Relaxed structures: HfMoO4

Films of HfMoO4 with (110) faces were cut to different thicknesses. Each has the bulk's composition, and bare surfaces. The in-plane lattice was held at the bulk's, and all atoms relaxed.

HfMoO4 (I41/amd), spin-polarized, relaxed in r2SCAN+D3(BJ)-ATM:
{"group": "I4_1/amd", "origin": 2, "cell": {"a": 4.987, "c": 9.978}, "sites": [["Hf", "4b", 0, 0.25, 0.375], ["Mo", "4a", 0, 0.25, 0.875], ["O", "16f", 0.2451, 0, 0]]}

The (110) surface of HfMoO4 (I41/amd), 3.5 Å film, spin-polarized, relaxed in HSE06:
12
Lattice="6.0987 0.0019 0 -2.0352 5.7491 0 0 0 14.7999" pbc="T T F"
O 5.033 0.787 6.452
O 3.12 2.157 6.498
O 0.944 3.594 6.498
O -0.97 4.964 6.452
Mo -1.018 2.875 6.832
Hf 3.049 0.001 6.881
Hf 0 0 7.919
Mo 2.032 2.875 7.968
O 1.984 0.786 8.348
O 0.07 2.156 8.302
O 3.993 3.595 8.302
O 2.08 4.965 8.348

The (110) surface of HfMoO4 (I41/amd), 3.5 Å film, spin-polarized, relaxed in PBEsol:
12
Lattice="6.093 0 0 -2.035 5.7431 0 0 0 14.7999" pbc="T T F"
O 5.029 0.787 6.444
O -0.971 4.956 6.444
O 3.123 2.158 6.493
O 0.935 3.585 6.493
Mo -1.018 2.872 6.836
Hf 3.046 0 6.89
Hf 0 0 7.91
Mo 2.029 2.872 7.964
O 0.076 2.158 8.307
O 3.982 3.585 8.307
O 1.982 0.787 8.356
O 2.076 4.956 8.356

The (110) surface of HfMoO4 (I41/amd), 3.5 Å film, spin-polarized, relaxed in r2SCAN:
12
Lattice="6.1187 0.0009 0 -2.0428 5.7676 0 0 0 14.7999" pbc="T T F"
O 5.046 0.782 6.443
O -0.97 4.987 6.443
O 3.126 2.158 6.497
O 0.95 3.61 6.497
Mo -1.021 2.884 6.824
Hf 3.059 0 6.89
Hf 0 0 7.91
Mo 2.038 2.884 7.976
O 0.067 2.158 8.303
O 4.009 3.611 8.303
O 1.987 0.781 8.357
O 2.089 4.987 8.357

The (110) surface of HfMoO4 (I41/amd), 3.5 Å film, spin-polarized, relaxed in r2SCAN+D3(BJ)-ATM:
12
Lattice="6.1096 0.0009 0 -2.0398 5.759 0 0 0 14.7999" pbc="T T F"
O 5.04 0.78 6.442
O -0.97 4.98 6.442
O 3.12 2.156 6.496
O 0.95 3.604 6.496
Mo -1.02 2.88 6.823
Hf 3.055 0 6.888
Hf 0 0 7.912
Mo 2.035 2.88 7.977
O 0.065 2.155 8.304
O 4.005 3.605 8.304
O 1.985 0.779 8.358
O 2.085 4.98 8.358

The (110) surface of HfMoO4 (I41/amd), 5.3 Å film, spin-polarized, relaxed in HSE06:
18
Lattice="6.0987 0.0019 0 -2.0352 5.7491 0 0 0 16.558" pbc="T T F"
O 5.054 0.786 6.527
O 3.109 2.179 6.53
O 0.954 3.572 6.53
O -0.99 4.965 6.527
Hf 3.049 0.001 6.667
Mo -1.018 2.875 6.708
Hf 0 0 8.279
O 2.041 0.757 8.277
O 0.032 2.177 8.281
Mo 2.032 2.875 8.279
O 4.032 3.574 8.281
O 2.023 4.994 8.277
Mo 3.049 0.001 9.85
Hf -1.018 2.875 9.891
O 5.01 0.725 10.031
O 3.048 2.093 10.028
O 1.015 3.658 10.028
O -0.947 5.026 10.031

The (110) surface of HfMoO4 (I41/amd), 5.3 Å film, spin-polarized, relaxed in PBEsol:
18
Lattice="6.093 0 0 -2.035 5.7431 0 0 0 16.558" pbc="T T F"
O 5.051 0.782 6.526
O 3.107 2.183 6.53
O 0.951 3.56 6.53
O -0.993 4.961 6.526
Hf 3.046 0 6.672
Mo -1.018 2.872 6.711
Hf 0 0 8.279
O 2.034 0.76 8.273
O 0.037 2.171 8.285
Mo 2.029 2.872 8.279
O 4.021 3.572 8.285
O 2.024 4.983 8.273
Mo 3.046 0 9.847
Hf -1.018 2.872 9.886
O 5.008 0.721 10.032
O 3.038 2.085 10.028
O 1.02 3.658 10.028
O -0.95 5.023 10.032

The (110) surface of HfMoO4 (I41/amd), 5.3 Å film, spin-polarized, relaxed in r2SCAN:
18
Lattice="6.1187 0.0009 0 -2.0428 5.7676 0 0 0 16.558" pbc="T T F"
O 5.068 0.778 6.526
O 3.115 2.18 6.517
O 0.96 3.588 6.517
O -0.992 4.991 6.526
Hf 3.059 0 6.67
Mo -1.021 2.884 6.693
Hf 0 0 8.279
O 2.046 0.758 8.281
O 0.031 2.182 8.277
Mo 2.038 2.884 8.279
O 4.044 3.587 8.277
O 2.03 5.01 8.281
Mo 3.059 0 9.865
Hf -1.021 2.884 9.888
O 5.036 0.732 10.032
O 3.061 2.104 10.041
O 1.015 3.665 10.041
O -0.96 5.037 10.032

The (110) surface of HfMoO4 (I41/amd), 5.3 Å film, spin-polarized, relaxed in r2SCAN+D3(BJ)-ATM:
18
Lattice="6.1096 0.0009 0 -2.0398 5.759 0 0 0 16.558" pbc="T T F"
O 5.062 0.776 6.524
O 3.11 2.178 6.517
O 0.96 3.582 6.517
O -0.992 4.984 6.524
Hf 3.055 0 6.669
Mo -1.02 2.88 6.693
Hf 0 0 8.279
O 2.043 0.757 8.281
O 0.031 2.178 8.277
Mo 2.035 2.88 8.279
O 4.039 3.582 8.277
O 2.027 5.003 8.281
Mo 3.055 0 9.865
Hf -1.02 2.88 9.889
O 5.029 0.73 10.034
O 3.056 2.102 10.041
O 1.014 3.658 10.041
O -0.959 5.03 10.034

The (110) surface of HfMoO4 (I41/amd), 7.0 Å film, spin-polarized, relaxed in HSE06:
24
Lattice="6.0987 0.0019 0 -2.0352 5.7491 0 0 0 18.316" pbc="T T F"
O 5.043 0.789 6.452
O 3.102 2.182 6.51
O 0.962 3.569 6.51
O -0.979 4.962 6.452
Hf 3.049 0.001 6.738
Mo -1.018 2.875 6.753
Hf 0 0 8.037
Mo 2.032 2.875 8.102
O 2.028 0.749 8.287
O 0.029 2.162 8.279
O 4.035 3.589 8.279
O 2.035 5.002 8.287
O 5.052 0.715 10.037
O 3.053 2.127 10.029
O 1.011 3.624 10.029
O -0.989 5.036 10.037
Mo 3.049 0.001 10.214
Hf -1.018 2.875 10.279
Mo 0 0 11.563
Hf 2.032 2.875 11.578
O 1.979 0.695 11.806
O 2.084 5.056 11.806
O 0.039 2.087 11.864
O 4.025 3.664 11.864

The (110) surface of HfMoO4 (I41/amd), 7.0 Å film, spin-polarized, relaxed in PBEsol:
24
Lattice="6.093 0 0 -2.035 5.7431 0 0 0 18.316" pbc="T T F"
O 5.036 0.785 6.441
O -0.978 4.958 6.441
O 3.101 2.183 6.518
O 0.957 3.56 6.518
Hf 3.046 0 6.749
Mo -1.018 2.872 6.766
Hf 0 0 8.019
Mo 2.029 2.872 8.115
O 2.025 0.744 8.299
O 0.032 2.152 8.289
O 4.026 3.591 8.289
O 2.033 4.999 8.299
O 5.044 0.719 10.027
O 3.05 2.127 10.017
O 1.008 3.616 10.017
O -0.986 5.024 10.027
Mo 3.046 0 10.201
Hf -1.018 2.872 10.297
Mo 0 0 11.55
Hf 2.029 2.872 11.567
O 1.975 0.688 11.798
O 2.083 5.055 11.798
O 0.04 2.086 11.875
O 4.018 3.657 11.875

The (110) surface of HfMoO4 (I41/amd), 7.0 Å film, spin-polarized, relaxed in r2SCAN:
24
Lattice="6.1187 0.0009 0 -2.0428 5.7676 0 0 0 18.316" pbc="T T F"
O 5.057 0.782 6.442
O -0.981 4.987 6.442
O 3.109 2.183 6.5
O 0.967 3.585 6.5
Hf 3.059 0 6.739
Mo -1.021 2.884 6.743
Hf 0 0 8.023
Mo 2.038 2.884 8.1
O 2.032 0.746 8.288
O 0.026 2.162 8.276
O 4.05 3.606 8.276
O 2.044 5.023 8.288
O 5.071 0.723 10.04
O 3.065 2.139 10.028
O 1.011 3.629 10.028
O -0.995 5.046 10.04
Mo 3.059 0 10.216
Hf -1.021 2.884 10.293
Mo 0 0 11.573
Hf 2.038 2.884 11.577
O 1.988 0.702 11.816
O 2.088 5.067 11.816
O 0.041 2.103 11.874
O 4.035 3.665 11.874

The (110) surface of HfMoO4 (I41/amd), 7.0 Å film, spin-polarized, relaxed in r2SCAN+D3(BJ)-ATM:
24
Lattice="6.1096 0.0009 0 -2.0398 5.759 0 0 0 18.316" pbc="T T F"
O 5.05 0.78 6.442
O -0.98 4.98 6.442
O 3.104 2.18 6.501
O 0.966 3.58 6.501
Hf 3.055 0 6.739
Mo -1.02 2.88 6.745
Hf 0 0 8.026
Mo 2.035 2.88 8.104
O 2.03 0.744 8.29
O 0.026 2.159 8.279
O 4.044 3.601 8.279
O 2.04 5.016 8.29
O 5.064 0.721 10.037
O 3.06 2.136 10.026
O 1.01 3.623 10.026
O -0.994 5.039 10.037
Mo 3.055 0 10.212
Hf -1.02 2.88 10.29
Mo 0 0 11.571
Hf 2.035 2.88 11.577
O 1.986 0.7 11.814
O 2.084 5.06 11.814
O 0.039 2.1 11.874
O 4.03 3.659 11.874
